Relaxed structures: Cd6ZnS4Se3

One point defect at a time was put into Cd6ZnS4Se3: Se vacancy (site 3 of 3); Cd vacancy (site 4 of 6). The perfect cell has 42 atoms. Its lattice was held, and the atoms relaxed.

Cd6ZnS4Se3 (R3m), relaxed in PBEsol:
{"group": "R3m", "cell": {"a": 4.14, "c": 71.603}, "sites": [["Cd", "3a", 0, 0, 0.1443], ["Cd", "3a", 0, 0, 0.2886], ["Cd", "3a", 0, 0, 0.4268], ["Cd", "3a", 0, 0, 0.5711], ["Cd", "3a", 0, 0, 0.7135], ["Cd", "3a", 0, 0, 0.8576], ["S", "3a", 0, 0, 0.1794], ["S", "3a", 0, 0, 0.3238], ["S", "3a", 0, 0, 0.7486], ["S", "3a", 0, 0, 0.8928], ["Se", "3a", 0, 0, 0.0328], ["Se", "3a", 0, 0, 0.4635], ["Se", "3a", 0, 0, 0.6077], ["Zn", "3a", 0, 0, 0.9988]]}

A neutral Se vacancy (site 3 of 3) in Cd6ZnS4Se3 (R3m), 42-atom cell, relaxed in r2SCAN:
41
Lattice="-6.2619 -3.6153 0 0 -7.2306 0 0 -2.4102 24.083" pbc="T T T"
Zn -4.215 -7.254 0.223
Zn 0 -7.185 0.223
Zn -2.048 -3.639 0.223
S -4.219 -9.616 0.889
S -2.044 -6.001 0.888
S 0 -2.461 0.889
Cd -4.568 -9.413 3.471
Cd -1.697 -5.8 3.47
Cd 0 -2.863 3.47
Se -2.087 -8.436 4.145
Se -4.175 -4.82 4.145
Cd 0.001 -4.82 6.405
Cd -2.087 -8.435 6.786
Cd -4.174 -4.82 6.786
S -4.24 -7.268 7.558
S 0 -7.154 7.558
S -2.021 -3.653 7.557
Cd -4.208 -7.25 10.13
Cd 0 -7.191 10.13
Cd -2.053 -3.634 10.13
S -4.151 -9.653 11.018
S -2.11 -6.038 11.018
S 0 -2.383 11.018
Cd -4.168 -9.643 13.583
Cd -2.093 -6.028 13.583
Cd 0 -2.404 13.582
Se 0 -4.821 14.636
Se -2.086 -8.435 14.652
Se -4.175 -4.82 14.652
Cd -2.082 -8.433 17.332
Cd -4.179 -4.818 17.332
Cd 0 -4.827 17.319
S -4.177 -7.232 18.209
S 0 -7.229 18.232
S -2.085 -3.617 18.209
Cd -4.176 -7.232 20.77
Cd 0 -7.23 20.805
Cd -2.086 -3.617 20.77
Se -4.163 -9.635 21.833
Se -2.1 -6.02 21.834
Se 0 -2.423 21.834

A neutral Se vacancy (site 3 of 3) in Cd6ZnS4Se3 (R3m), 42-atom cell, relaxed in PBEsol:
41
Lattice="-6.21 -3.5854 0.0002 0 -7.1707 0.0001 -0.0006 -2.3906 23.8675" pbc="T T T"
Zn -4.169 -7.189 0.24
Zn -0.001 -7.143 0.241
Zn -2.044 -3.602 0.241
S -4.183 -9.538 0.895
S -2.029 -5.953 0.893
S -0.001 -2.442 0.896
Cd -4.54 -9.33 3.456
Cd -1.676 -5.748 3.454
Cd 0 -2.861 3.458
Se -2.069 -8.369 4.105
Se -4.143 -4.781 4.105
Cd -6.208 -8.363 6.32
Cd -2.069 -8.363 6.727
Cd -4.139 -4.778 6.727
S -6.209 -10.673 7.48
S -4.208 -7.208 7.48
S -2 -3.623 7.479
Cd -6.209 -10.712 10.031
Cd -4.175 -7.189 10.031
Cd -2.033 -3.604 10.03
S -4.114 -9.573 10.91
S -2.094 -5.987 10.911
S -6.209 -5.945 10.91
Cd -4.133 -9.562 13.452
Cd -6.21 -5.968 13.451
Cd -2.076 -5.977 13.452
Se -6.21 -8.365 14.501
Se -2.069 -8.364 14.518
Se -4.141 -4.779 14.519
Cd -2.064 -8.363 17.177
Cd -4.147 -4.777 17.177
Cd -0.001 -4.788 17.163
S -4.143 -7.172 18.043
S -2.068 -3.587 18.043
S -0.001 -7.169 18.072
Cd -4.143 -7.173 20.58
Cd -0.001 -7.171 20.623
Cd -2.07 -3.588 20.58
Se -4.127 -9.556 21.644
Se -2.086 -5.97 21.644
Se -0.001 -2.407 21.644

A neutral Cd vacancy (site 4 of 6) in Cd6ZnS4Se3 (R3m), 42-atom cell, spin-polarized, relaxed in r2SCAN:
41
Lattice="-6.2619 -3.6153 0 0 -7.2306 0 0 -2.4102 24.083" pbc="T T T"
Zn -4.174 -7.231 0.086
Zn 0 -7.231 0.086
Zn -2.087 -3.615 0.086
S -4.175 -9.641 0.71
S -6.261 -6.025 0.71
S -2.087 -6.026 0.71
Cd -4.171 -9.643 3.265
Cd -2.087 -6.022 3.266
Cd -0.004 -2.412 3.266
Se -2.087 -8.436 4.304
Se -4.175 -4.821 4.303
Se 0 -4.821 4.303
Cd -2.087 -8.494 7.018
Cd -4.125 -4.793 7.017
Cd -0.05 -4.793 7.017
S -4.175 -7.231 7.742
S 0 -7.231 7.742
S -2.087 -3.616 7.856
Cd -6.261 -10.846 10.323
Cd -4.175 -7.231 10.323
S -4.142 -9.66 11.052
S -2.087 -5.989 11.053
S -0.033 -2.429 11.052
Cd -4.168 -9.644 13.522
Cd -2.087 -6.017 13.523
Cd -0.007 -2.413 13.522
Se -6.261 -8.435 14.636
Se -2.087 -8.434 14.635
Se -4.176 -4.82 14.636
Cd -6.26 -8.436 17.281
Cd -2.087 -8.433 17.281
Cd -4.176 -4.821 17.281
S -2.087 -3.615 18.149
S -4.174 -7.23 18.154
S 0 -7.23 18.154
Cd -4.174 -7.23 20.689
Cd 0 -7.23 20.689
Cd -2.087 -3.615 20.684
Se -4.174 -9.641 21.716
Se -2.087 -6.024 21.717
Se -0.001 -2.411 21.716

A neutral Cd vacancy (site 4 of 6) in Cd6ZnS4Se3 (R3m), 42-atom cell, spin-polarized, relaxed in PBEsol:
41
Lattice="-6.21 -3.5854 0.0002 0 -7.1707 0.0001 -0.0006 -2.3906 23.8675" pbc="T T T"
Zn -4.14 -7.171 0.097
Zn 0 -7.171 0.097
Zn -2.07 -3.585 0.099
S -4.141 -9.56 0.709
S -6.209 -5.975 0.709
S -2.07 -5.976 0.709
Cd -4.138 -9.562 3.245
Cd -2.07 -5.973 3.245
Cd -0.002 -2.391 3.245
Se -2.07 -8.366 4.279
Se -4.139 -4.78 4.279
Se -0.001 -4.78 4.279
Cd -2.07 -8.438 6.972
Cd -4.077 -4.744 6.972
Cd -0.063 -4.744 6.972
S -4.14 -7.171 7.68
S 0 -7.171 7.68
S -2.07 -3.585 7.842
Cd -4.14 -7.172 10.249
Cd 0 -7.172 10.249
S -4.086 -9.593 10.932
S -2.07 -5.915 10.932
S -0.054 -2.422 10.932
Cd -4.142 -9.56 13.377
Cd -6.209 -5.974 13.377
Cd -2.07 -5.977 13.378
Se -2.07 -8.369 14.491
Se -4.137 -4.778 14.491
Se -0.003 -4.778 14.491
Cd -6.21 -8.367 17.116
Cd -2.071 -8.365 17.116
Cd -4.142 -4.782 17.116
S -4.141 -7.171 17.98
S -0.001 -7.171 17.98
S -2.071 -3.586 17.977
Cd -4.141 -7.171 20.493
Cd -0.001 -7.171 20.493
Cd -2.071 -3.586 20.49
Se -4.14 -9.562 21.519
Se -2.071 -5.976 21.52
Se -0.001 -2.391 21.519
